Crystal record: PbCd5Se6 (R3)

The starting structure is that of CdSe (P6_3mc), with 1/6 of the Cd replaced by Pb in one ordered arrangement.

Structure relaxed by HSE06 in our DFT code. Relaxed separately: r2SCAN (our DFT code) and the machine-learned potential SevenNet-0.

Computing times, on virtual CPUs of a shared AMD EPYC server
Method | k-points | One run
HSE06 (our DFT code) | 2×2×2 | 63 s on 1 CPU
r2SCAN (our DFT code) | 4×4×4 | 86 s on 1 CPU
mBJ (VASP) | 4×4×4 | not given
M05-2X (VASP) | 2×2×2 | not given
SevenNet-0 | n/a | under 1 s on 1 CPU
One run is the wall time to compute the 12-atom cell from scratch, at fixed geometry with those k-points, plus any analysis of its bands, orbitals and charges, which differs between methods. Semilocal runs correct the energies, forces and stresses of HSE06 (our DFT code) for a coarse k-mesh, and a single run's time leaves them out.

Spin-orbit coupling is left out of the properties listed below, though the crystal holds Pb. The HSE06 k-mesh is coarse, which can put its gap about 0.05 eV off.

Property | HSE06 | r2SCAN | SevenNet-0
Band gap (eV) | 1.27 | 0.92 | n/a
Formation energy (eV/atom) | −0.687 | −0.693 | −0.590
Volume per atom (Å³) | 30.56 | 30.35 | 31.44
Bulk modulus (GPa) | n/a | n/a | 39
Harmonic-mean electron mass (m_e) | n/a | 0.203 | n/a
Harmonic-mean hole mass (m_e) | n/a | 1.05 | n/a

In HSE06 the gap is indirect. M05-2X typically makes a semiconductor's gap 2.1 eV too wide. The hybrid M05-2X in the program VASP disagrees on the band gap, giving 3.43 eV. Local-orbital LDA in the program CP2K disagrees on the band gap, giving 0.37 eV.

At 0 K, HSE06 finds no imaginary vibration at the zone centre.

The crystal is trigonal (R3). Its primitive cell in fractional coordinates:
a, b, c = 8.38, 8.38, 8.38 Å; α, β, γ = 54.9°, 54.9°, 54.9°
Se 0.2861 0.9242 0.6614
Se 0.1326 0.1326 0.1326
Se 0.6614 0.2861 0.9242
Se 0.4616 0.4616 0.4616
Se 0.9242 0.6614 0.2861
Se 0.7905 0.7905 0.7905
Cd 0.1627 0.827 0.5087
Cd 0.5087 0.1627 0.827
Cd 0.6654 0.6654 0.6654
Cd 0.827 0.5087 0.1627
Cd 0.0067 0.0067 0.0067
Pb 0.3249 0.3249 0.3249

Cd has 4 Se at 2.63 to 2.73 Å; Pb has 4 Se at 2.91 to 2.94 Å.